Relaxed structures: PdNiCuGa

In PdNiCuGa, one Ga atom in 8 was replaced by Si, Zn or Sn. All runs used one cell of 32 atoms, in which the atoms and the lattice relaxed.

PdNiCuGa (I-4m2), relaxed in PBEsol:
{"group": "I-4m2", "cell": {"a": 3.823, "c": 6.804}, "sites": [["Cu", "2d", 0, 0.5, 0.75], ["Ga", "2c", 0, 0.5, 0.25], ["Ni", "2a", 0, 0, 0], ["Pd", "2b", 0, 0, 0.5]]}

PdNiCuGa (I-4m2), relaxed in HSE06:
{"group": "I-4m2", "cell": {"a": 3.906, "c": 6.67}, "sites": [["Cu", "2d", 0, 0.5, 0.75], ["Ga", "2c", 0, 0.5, 0.25], ["Ni", "2a", 0, 0, 0], ["Pd", "2b", 0, 0, 0.5]]}

PdNiCuGa (I-4m2), relaxed in HSEsol:
{"group": "I-4m2", "cell": {"a": 3.861, "c": 6.603}, "sites": [["Cu", "2d", 0, 0.5, 0.75], ["Ga", "2c", 0, 0.5, 0.25], ["Ni", "2a", 0, 0, 0], ["Pd", "2b", 0, 0, 0.5]]}

Si substituting for Ga in PdNiCuGa (I-4m2), 1 in 8, relaxed in r2SCAN:
{"group": "I-4m2", "cell": {"a": 7.677, "c": 13.585}, "sites": [["Cu", "2a", 0, 0, 0], ["Cu", "2b", 0, 0, 0.5], ["Cu", "4f", 0, 0.5, 0], ["Cu", "8h", 0.2474, 0.2526, 0.75], ["Ga", "2d", 0, 0.5, 0.75], ["Ga", "4e", 0, 0, 0.2501], ["Ga", "8g", 0.2492, 0.2492, 0.5], ["Ni", "8i", 0, 0.2494, 0.6243], ["Ni", "8i", 0, 0.255, 0.13], ["Pd", "8i", 0, 0.249, 0.8758], ["Pd", "8i", 0, 0.2535, 0.3721], ["Si", "2c", 0, 0.5, 0.25]]}

Si substituting for Ga in PdNiCuGa (I-4m2), 1 in 8, relaxed in PBEsol:
{"group": "I-4m2", "cell": {"a": 7.626, "c": 13.609}, "sites": [["Cu", "2c", 0, 0.5, 0.25], ["Cu", "2d", 0, 0.5, 0.75], ["Cu", "4e", 0, 0, 0.2499], ["Cu", "8g", 0.2475, 0.2475, 0.5], ["Ga", "2b", 0, 0, 0.5], ["Ga", "4f", 0, 0.5, 0.0001], ["Ga", "8h", 0.2493, 0.2507, 0.25], ["Ni", "8i", 0, 0.2457, 0.8796], ["Ni", "8i", 0, 0.2507, 0.3743], ["Pd", "8i", 0, 0.2465, 0.1222], ["Pd", "8i", 0, 0.2509, 0.6258], ["Si", "2a", 0, 0, 0]]}

Si substituting for Ga in PdNiCuGa (I-4m2), 1 in 8, relaxed in HSE06:
{"group": "I-4m2", "cell": {"a": 7.752, "c": 13.468}, "sites": [["Cu", "2a", 0, 0, 0], ["Cu", "2b", 0, 0, 0.5], ["Cu", "4f", 0, 0.5, 0.0005], ["Cu", "8h", 0.2463, 0.2537, 0.75], ["Ga", "2d", 0, 0.5, 0.75], ["Ga", "4e", 0, 0, 0.2499], ["Ga", "8g", 0.2488, 0.2488, 0.5], ["Ni", "8i", 0, 0.2494, 0.6242], ["Ni", "8i", 0, 0.2559, 0.131], ["Pd", "8i", 0, 0.2491, 0.8761], ["Pd", "8i", 0, 0.254, 0.3711], ["Si", "2c", 0, 0.5, 0.25]]}

Zn substituting for Ga in PdNiCuGa (I-4m2), 1 in 8, relaxed in r2SCAN:
{"group": "I-4m2", "cell": {"a": 7.721, "c": 13.485}, "sites": [["Cu", "2a", 0, 0, 0], ["Cu", "2b", 0, 0, 0.5], ["Cu", "4f", 0, 0.5, 0.0002], ["Cu", "8h", 0.2477, 0.2523, 0.25], ["Ga", "2d", 0, 0.5, 0.75], ["Ga", "4e", 0, 0, 0.2502], ["Ga", "8g", 0.2497, 0.2497, 0], ["Ni", "8i", 0, 0.2491, 0.1237], ["Ni", "8i", 0, 0.2502, 0.6256], ["Pd", "8i", 0, 0.2495, 0.3759], ["Pd", "8i", 0, 0.2502, 0.8744], ["Zn", "2c", 0, 0.5, 0.25]]}

Zn substituting for Ga in PdNiCuGa (I-4m2), 1 in 8, relaxed in PBEsol:
{"group": "I-4m2", "cell": {"a": 7.655, "c": 13.553}, "sites": [["Cu", "2a", 0, 0, 0], ["Cu", "2b", 0, 0, 0.5], ["Cu", "4f", 0, 0.5, 0.0001], ["Cu", "8h", 0.2476, 0.2524, 0.25], ["Ga", "2d", 0, 0.5, 0.75], ["Ga", "4e", 0, 0, 0.2502], ["Ga", "8g", 0.2497, 0.2497, 0], ["Ni", "8i", 0, 0.2493, 0.1238], ["Ni", "8i", 0, 0.2502, 0.6256], ["Pd", "8i", 0, 0.2495, 0.3759], ["Pd", "8i", 0, 0.2503, 0.8744], ["Zn", "2c", 0, 0.5, 0.25]]}

Zn substituting for Ga in PdNiCuGa (I-4m2), 1 in 8, relaxed in HSE06:
{"group": "I-4m2", "cell": {"a": 7.811, "c": 13.339}, "sites": [["Cu", "2c", 0, 0.5, 0.25], ["Cu", "2d", 0, 0.5, 0.75], ["Cu", "4e", 0, 0, 0.2497], ["Cu", "8g", 0.2475, 0.2475, 0], ["Ga", "2b", 0, 0, 0.5], ["Ga", "4f", 0, 0.5, 0.0002], ["Ga", "8h", 0.2497, 0.2503, 0.75], ["Ni", "8i", 0, 0.2497, 0.3756], ["Ni", "8i", 0, 0.2518, 0.8731], ["Pd", "8i", 0, 0.2496, 0.6243], ["Pd", "8i", 0, 0.2512, 0.1263], ["Zn", "2a", 0, 0, 0]]}

Sn substituting for Ga in PdNiCuGa (I-4m2), 1 in 8, relaxed in r2SCAN:
{"group": "I-4m2", "cell": {"a": 7.713, "c": 13.753}, "sites": [["Cu", "2a", 0, 0, 0], ["Cu", "2b", 0, 0, 0.5], ["Cu", "4f", 0, 0.5, 0.0005], ["Cu", "8h", 0.2466, 0.2534, 0.75], ["Ga", "2d", 0, 0.5, 0.75], ["Ga", "4e", 0, 0, 0.2489], ["Ga", "8g", 0.2495, 0.2495, 0], ["Ni", "8i", 0, 0.2463, 0.1218], ["Ni", "8i", 0, 0.2514, 0.6241], ["Pd", "8i", 0, 0.2436, 0.3775], ["Pd", "8i", 0, 0.2506, 0.8759], ["Sn", "2c", 0, 0.5, 0.25]]}

Sn substituting for Ga in PdNiCuGa (I-4m2), 1 in 8, relaxed in PBEsol:
{"group": "I-4m2", "cell": {"a": 7.661, "c": 13.768}, "sites": [["Cu", "2c", 0, 0.5, 0.25], ["Cu", "2d", 0, 0.5, 0.75], ["Cu", "4e", 0, 0, 0.2495], ["Cu", "8g", 0.2466, 0.2466, 0.5], ["Ga", "2b", 0, 0, 0.5], ["Ga", "4f", 0, 0.5, 0.5011], ["Ga", "8h", 0.2496, 0.2504, 0.75], ["Ni", "8i", 0, 0.2486, 0.3741], ["Ni", "8i", 0, 0.2536, 0.8719], ["Pd", "8i", 0, 0.2495, 0.6259], ["Pd", "8i", 0, 0.2563, 0.1273], ["Sn", "2a", 0, 0, 0]]}

Sn substituting for Ga in PdNiCuGa (I-4m2), 1 in 8, relaxed in HSE06:
{"group": "I-4m2", "cell": {"a": 7.788, "c": 13.632}, "sites": [["Cu", "2c", 0, 0.5, 0.25], ["Cu", "2d", 0, 0.5, 0.75], ["Cu", "4e", 0, 0, 0.2495], ["Cu", "8g", 0.2471, 0.2471, 0.5], ["Ga", "2b", 0, 0, 0.5], ["Ga", "4f", 0, 0.5, 0.501], ["Ga", "8h", 0.2495, 0.2505, 0.75], ["Ni", "8i", 0, 0.2488, 0.3739], ["Ni", "8i", 0, 0.2531, 0.8721], ["Pd", "8i", 0, 0.2496, 0.626], ["Pd", "8i", 0, 0.2559, 0.1275], ["Sn", "2a", 0, 0, 0]]}

Sn substituting for Ga in PdNiCuGa (I-4m2), 1 in 8, relaxed in HSEsol:
{"group": "I-4m2", "cell": {"a": 7.697, "c": 13.501}, "sites": [["Cu", "2a", 0, 0, 0], ["Cu", "2b", 0, 0, 0.5], ["Cu", "4f", 0, 0.5, 0.0005], ["Cu", "8h", 0.2471, 0.2529, 0.75], ["Ga", "2d", 0, 0.5, 0.75], ["Ga", "4e", 0, 0, 0.249], ["Ga", "8g", 0.2495, 0.2495, 0], ["Ni", "8i", 0, 0.2469, 0.122], ["Ni", "8i", 0, 0.2512, 0.6239], ["Pd", "8i", 0, 0.244, 0.3775], ["Pd", "8i", 0, 0.2505, 0.8759], ["Sn", "2c", 0, 0.5, 0.25]]}
